Monoclinic NbPt2S4Se2 from first principles

The starting structure is that of PtS2 (P-3m1), with 1/3 of the Pt replaced by Nb and 1/3 of the S replaced by Se in one ordered arrangement.

Method
VASP relaxed the cell in r2SCAN+D3(BJ), with PBE PAW potentials (S, Se, Nb_sv, Pt), a 450 eV cutoff, Gaussian smearing of 0.1 eV. That geometry also served for the hybrid HSE06+D3(BJ) (VASP). A copy was also relaxed with rev-vdW-DF2 (VASP).

Computing times, on virtual CPUs of a shared Intel Xeon server
Method | k-points | One run
r2SCAN+D3(BJ) (VASP) | 9×6×9 | not given
r2SCAN+D3(BJ) (GPAW) | 9×6×9 | 18 min on 8 CPUs
rev-vdW-DF2 (VASP) | 9×6×9 | not given
r2SCAN-L (VASP) | 9×6×9 | not given
HSE06+D3(BJ) (VASP) | 8×6×8 | not given
One run is the wall time to compute the 9-atom cell from scratch, at fixed geometry with those k-points, plus any analysis of its bands, orbitals and charges, which differs between methods. HSE06+D3(BJ) (VASP) takes its exact exchange from every second k-point along each axis.

A machine-learned potential finds that this structure, once disturbed, distorts and gains at least 27 meV per atom. The formation energy's elemental references include the S8 molecule. HSE06+D3(BJ) tends to make a metal's bands too wide and its moments too large, so a GGA is often nearer to measurement. The density of states is a broadened average over interpolated bands, and can be 20% or more from the value at the Fermi level itself.

Structure
The crystal is monoclinic (C2/m). Its primitive cell in extended XYZ format, in Å:
9
Lattice="0 3.5649 0 0.0668 0 5.6519 9.0768 -1.7825 0.1136" pbc="T T T"
S 4.154 1.782 4.439
S 2.097 1.782 1.297
S 7.046 0 4.469
S 4.99 0 1.327
Se 1.092 0 4.054
Se 8.052 1.782 1.711
Nb 0 1.782 0
Pt 3.109 0 5.631
Pt 6.035 1.782 0.135

Properties
Method | Formation energy (eV/atom) | Volume per atom (Å³) | Density of states at E_F (states/eV per atom)
r2SCAN+D3(BJ) | −0.589 | 20.32 | 0.47
HSE06+D3(BJ) | n/a | n/a | 0.23
rev-vdW-DF2 | −0.534 | 20.22 | 0.52

It has no band gap in r2SCAN+D3(BJ), and the states at the Fermi level are mainly Nb d and Pt d. It has none in HSE06+D3(BJ) either. The tight-binding model GFN1-xTB disagrees on the density of states at E_F, giving 0.74 states/eV per atom.